CuCdHgAs2O8 (P1)

CuCdHgAs2O8 was derived from CuZn2As2O8 (P-1) by replacing Zn by Cd, then replacing 50% of the Cd by Hg in an ordered pattern.

Structure relaxed by HSE06 in our DFT code. Also run on that structure: PBEsol+U (VASP; U = 4 eV on Cu d). Relaxed separately: r2SCAN (our DFT code).

Computing times, on virtual CPUs of a shared Intel Xeon server
Method | k-points | One run
HSE06 (our DFT code) | 3×3×3 | 4.2 min on 2 CPUs
r2SCAN (our DFT code) | 5×5×4 | 9.4 min on 2 CPUs
PBEsol+U (VASP) | 5×5×4 | not given
r2SCAN+D3(BJ) (our DFT code) | 5×5×4 | 3.4 min on 2 CPUs
B3LYP (VASP) | 3×3×2 | not given
PBEsol+DMFT (w2dynamics) | 8×6×6 | not given
One run is the wall time to compute the 13-atom cell from scratch, at fixed geometry with those k-points, plus any analysis of its bands, orbitals and charges, which differs between methods. Semilocal runs correct the energies, forces and stresses of HSE06 (our DFT code) for a coarse k-mesh, and a single run's time leaves them out. DMFT's k-points and times are for primitive cells, which can have fewer atoms, and one run covers its bands and all the iterations of its loop.

Spin-orbit coupling is left out of the properties listed below, though the crystal holds Hg. The HSE06 k-mesh is coarse, which can put its gap about 0.05 eV off. Bulk CuCdHgAs2O8 was computed with parallel spins. At its relaxed geometry under PBEsol, the lower of two antiparallel starts ends within 15 meV per magnetic atom, so the true order is left open. That test may not hold for HSE06, which finds much larger moments.

The crystal is triclinic (P1). Its primitive cell in extended XYZ format, in Å:
13
Lattice="5.0328 0.0194 0.0201 1.9886 5.4244 -0.1557 0.4122 2.3697 6.7014" pbc="T T T"
O 2.452 4.946 4.366
O 4.934 2.838 2.161
O 1.565 1.12 -0.027
O 5.871 6.703 6.578
O 2.921 4.127 0.954
O 4.517 3.735 5.588
O 2.515 2.183 4.343
O 4.965 5.582 2.278
Cu 5.442 2.405 6.715
Hg 2.06 2.224 2.075
Cd 5.369 5.585 4.533
As 2.859 3.579 5.227
As 4.577 4.242 1.327

Property | Method and value
Band gap (eV) | HSE06 gives 2.86, r2SCAN gives 1.36, PBEsol+U gives 1.19
Formation energy (eV/atom) | HSE06 gives −1.091, r2SCAN gives −1.156
Spin moment per atom (μB) | HSE06 gives 0.08, r2SCAN gives 0.08, PBEsol+U gives 0.08
Volume per atom (Å³) | HSE06 gives 14.20, r2SCAN gives 13.86

Local-orbital LDA in the program CP2K disagrees on the band gap, giving 0.00 eV. Dynamical mean-field theory (PBEsol+DMFT in w2dynamics; U = 9.4 eV and J = 0.98 eV on Cu d; a static U of 2 eV on As p and 8 eV on O p) describes the paramagnet at 600 K. Such results depend on U and J, and a gap is typically 0.6 eV off. The paramagnet is an insulator, whose states are 17% Cu d just below the gap and 54% just above. It has a gap of about 2.9 eV and unscreened d moments of up to 0.9 μB.

At 0 K, HSE06 finds no imaginary vibration at the zone centre.